Relaxed structures: VIrAl2

Films of VIrAl2 with (110) faces were cut to different thicknesses. Each has the bulk's composition, and bare surfaces. The in-plane lattice was held at the bulk's, and all atoms relaxed.

VIrAl2 (Fm-3m), spin-polarized, relaxed in LDA (GPAW):
{"group": "Fm-3m", "cell": {"a": 5.997}, "sites": [["Al", "8c", 0.25, 0.25, 0.25], ["Ir", "4b", 0, 0, 0.5], ["V", "4a", 0, 0, 0]]}

The (110) surface of VIrAl2 (Fm-3m), 4.3 Å film, spin-polarized, relaxed in PBEsol (VASP):
8
Lattice="4.2737 0 0 0 6.044 0 0 0 15.1369" pbc="T T F"
Al 0 1.508 6.14
Al 0 4.536 6.14
Ir 2.137 0 6.78
V 2.137 3.022 6.879
V 0 0 8.258
Ir 0 3.022 8.356
Al 2.137 1.514 8.997
Al 2.137 4.53 8.997

The (110) surface of VIrAl2 (Fm-3m), 4.3 Å film, spin-polarized, relaxed in LDA (GPAW) (doubtful):
8
Lattice="4.2404 0 0 0 5.9969 0 0 0 15.1369" pbc="T T F"
Al 0 1.609 6.073
Al 0 4.388 6.073
Ir 2.12 0 6.776
V 2.12 2.998 7.04
V 0 0 8.096
Ir 0 2.998 8.361
Al 2.12 1.39 9.064
Al 2.12 4.607 9.064

The (110) surface of VIrAl2 (Fm-3m), 6.4 Å film, spin-polarized, relaxed in PBEsol (VASP):
12
Lattice="4.2737 0 0 0 6.044 0 0 0 17.2737" pbc="T T F"
Al 0 1.464 6.439
V 2.137 3.022 6.414
Al 0 4.58 6.439
Ir 2.137 0 6.692
V 0 0 8.637
Al 2.137 1.603 8.637
Ir 0 3.022 8.637
Al 2.137 4.441 8.637
Ir 2.137 0 10.582
Al 0 1.464 10.835
Al 0 4.58 10.835
V 2.137 3.022 10.86

The (110) surface of VIrAl2 (Fm-3m), 6.4 Å film, spin-polarized, relaxed in LDA (GPAW):
12
Lattice="4.2404 0 0 0 5.9969 0 0 0 17.2737" pbc="T T F"
Al 0 1.455 6.444
V 2.12 2.998 6.439
Al 0 4.542 6.444
Ir 2.12 0 6.714
V 0 0 8.637
Al 2.12 1.591 8.637
Ir 0 2.998 8.637
Al 2.12 4.405 8.637
Ir 2.12 0 10.559
Al 0 1.455 10.83
V 2.12 2.998 10.834
Al 0 4.542 10.83

The (110) surface of VIrAl2 (Fm-3m), 8.5 Å film, spin-polarized, relaxed in PBEsol (VASP):
16
Lattice="4.2737 0 0 0 6.044 0 0 0 19.4106" pbc="T T F"
Al 0 1.484 6.409
V 2.137 3.022 6.439
Al 0 4.56 6.409
Ir 2.137 0 6.684
V 0 0 8.564
Al 2.137 1.566 8.67
Ir 0 3.022 8.678
Al 2.137 4.478 8.67
Ir 2.137 0 10.733
Al 0 1.456 10.741
Al 0 4.588 10.741
V 2.137 3.022 10.847
Ir 0 3.022 12.726
V 0 0 12.972
Al 2.137 1.538 13.002
Al 2.137 4.506 13.002

The (110) surface of VIrAl2 (Fm-3m), 8.5 Å film, spin-polarized, relaxed in LDA (GPAW):
16
Lattice="4.2404 0 0 0 5.9969 0 0 0 19.4106" pbc="T T F"
Al 0 1.48 6.379
Al 0 4.516 6.379
V 2.12 2.998 6.521
Ir 2.12 0 6.741
V 0 0 8.501
Al 2.12 1.56 8.721
Ir 0 2.998 8.666
Al 2.12 4.437 8.721
Ir 2.12 0 10.744
Al 0 1.438 10.689
Al 0 4.558 10.689
V 2.12 2.998 10.909
Ir 0 2.998 12.67
V 0 0 12.89
Al 2.12 1.518 13.031
Al 2.12 4.479 13.031
